Relaxed structures: TiB2

In TiB2, one B atom in 16 was replaced by N, S or Cl. All runs used one cell of 24 atoms, in which the atoms and the lattice relaxed.

N substituting for B in TiB2 (P6/mmm), 1 in 16, relaxed in r2SCAN (VASP):
{"group": "P-6m2", "cell": {"a": 6.011, "c": 6.503}, "sites": [["B", "1b", 0, 0, 0.5], ["B", "1e", "2/3", "1/3", 0], ["B", "1f", "2/3", "1/3", 0.5], ["B", "3j", 0.1656, 0.3312, 0], ["B", "3j", 0.5013, 0.0027, 0], ["B", "3k", 0.1665, 0.3329, 0.5], ["B", "3k", 0.5001, 0.0001, 0.5], ["N", "1a", 0, 0, 0], ["Ti", "2h", "1/3", "2/3", 0.2488], ["Ti", "6n", 0.3362, 0.1681, 0.253]]}

N substituting for B in TiB2 (P6/mmm), 1 in 16, relaxed in PBEsol (GPAW):
{"group": "P-6m2", "cell": {"a": 5.994, "c": 6.419}, "sites": [["B", "1b", 0, 0, 0.5], ["B", "1e", "2/3", "1/3", 0], ["B", "1f", "2/3", "1/3", 0.5], ["B", "3j", 0.1649, 0.3298, 0], ["B", "3j", 0.5012, 0.0024, 0], ["B", "3k", 0.1665, 0.3329, 0.5], ["B", "3k", 0.5001, 0.0003, 0.5], ["N", "1a", 0, 0, 0], ["Ti", "2h", "1/3", "2/3", 0.2492], ["Ti", "6n", 0.3352, 0.1676, 0.252]]}

N substituting for B in TiB2 (P6/mmm), 1 in 16, relaxed in TM (VASP):
{"group": "P-6m2", "cell": {"a": 6.003, "c": 6.439}, "sites": [["B", "1b", 0, 0, 0.5], ["B", "1e", "2/3", "1/3", 0], ["B", "1f", "2/3", "1/3", 0.5], ["B", "3j", 0.1658, 0.3316, 0], ["B", "3j", 0.5012, 0.0024, 0], ["B", "3k", 0.1665, 0.3329, 0.5], ["B", "3k", 0.5001, 0.0003, 0.5], ["N", "1a", 0, 0, 0], ["Ti", "2h", "1/3", "2/3", 0.2492], ["Ti", "6n", 0.3355, 0.1678, 0.2521]]}

S substituting for B in TiB2 (P6/mmm), 1 in 16, relaxed in r2SCAN (VASP):
{"group": "P-6m2", "cell": {"a": 6.13, "c": 6.5}, "sites": [["B", "1b", 0, 0, 0.5], ["B", "1e", "2/3", "1/3", 0], ["B", "1f", "2/3", "1/3", 0.5], ["B", "3j", 0.1793, 0.3587, 0], ["B", "3j", 0.5017, 0.0033, 0], ["B", "3k", 0.0007, 0.5003, 0.5], ["B", "3k", 0.166, 0.3319, 0.5], ["S", "1a", 0, 0, 0], ["Ti", "2h", "1/3", "2/3", 0.2539], ["Ti", "6n", 0.3388, 0.1694, 0.2538]]}

S substituting for B in TiB2 (P6/mmm), 1 in 16, relaxed in PBEsol (GPAW):
{"group": "P-6m2", "cell": {"a": 6.114, "c": 6.415}, "sites": [["B", "1b", 0, 0, 0.5], ["B", "1e", "2/3", "1/3", 0], ["B", "1f", "2/3", "1/3", 0.5], ["B", "3j", 0.1791, 0.3582, 0], ["B", "3j", 0.5017, 0.0035, 0], ["B", "3k", 0.0006, 0.5003, 0.5], ["B", "3k", 0.166, 0.3321, 0.5], ["S", "1a", 0, 0, 0], ["Ti", "2h", "1/3", "2/3", 0.2537], ["Ti", "6n", 0.3379, 0.1689, 0.2528]]}

S substituting for B in TiB2 (P6/mmm), 1 in 16, relaxed in TM (VASP):
{"group": "P-6m2", "cell": {"a": 6.116, "c": 6.432}, "sites": [["B", "1b", 0, 0, 0.5], ["B", "1e", "2/3", "1/3", 0], ["B", "1f", "2/3", "1/3", 0.5], ["B", "3j", 0.1791, 0.3582, 0], ["B", "3j", 0.5017, 0.0035, 0], ["B", "3k", 0.0006, 0.5003, 0.5], ["B", "3k", 0.166, 0.3321, 0.5], ["S", "1a", 0, 0, 0], ["Ti", "2h", "1/3", "2/3", 0.2537], ["Ti", "6n", 0.3381, 0.169, 0.2528]]}

Cl substituting for B in TiB2 (P6/mmm), 1 in 16, relaxed in r2SCAN (VASP):
{"group": "P-6m2", "cell": {"a": 6.183, "c": 6.515}, "sites": [["B", "1b", 0, 0, 0.5], ["B", "1e", "2/3", "1/3", 0], ["B", "1f", "2/3", "1/3", 0.5], ["B", "3j", 0.192, 0.384, 0], ["B", "3j", 0.5027, 0.0055, 0], ["B", "3k", 0.0006, 0.5003, 0.5], ["B", "3k", 0.1654, 0.3307, 0.5], ["Cl", "1a", 0, 0, 0], ["Ti", "2h", "1/3", "2/3", 0.2568], ["Ti", "6n", 0.344, 0.172, 0.2559]]}

Cl substituting for B in TiB2 (P6/mmm), 1 in 16, relaxed in PBEsol (GPAW):
{"group": "P-6m2", "cell": {"a": 6.157, "c": 6.419}, "sites": [["B", "1b", 0, 0, 0.5], ["B", "1e", "2/3", "1/3", 0], ["B", "1f", "2/3", "1/3", 0.5], ["B", "3j", 0.1892, 0.3784, 0], ["B", "3j", 0.5027, 0.0055, 0], ["B", "3k", 0.0006, 0.5003, 0.5], ["B", "3k", 0.1656, 0.3312, 0.5], ["Cl", "1a", 0, 0, 0], ["Ti", "2h", "1/3", "2/3", 0.2559], ["Ti", "6n", 0.3415, 0.1707, 0.2535]]}

Cl substituting for B in TiB2 (P6/mmm), 1 in 16, relaxed in TM (VASP):
{"group": "P-6m2", "cell": {"a": 6.166, "c": 6.449}, "sites": [["B", "1b", 0, 0, 0.5], ["B", "1e", "2/3", "1/3", 0], ["B", "1f", "2/3", "1/3", 0.5], ["B", "3j", 0.1905, 0.381, 0], ["B", "3j", 0.5029, 0.0057, 0], ["B", "3k", 0.0006, 0.5003, 0.5], ["B", "3k", 0.1655, 0.331, 0.5], ["Cl", "1a", 0, 0, 0], ["Ti", "2h", "1/3", "2/3", 0.2568], ["Ti", "6n", 0.3429, 0.1714, 0.2546]]}
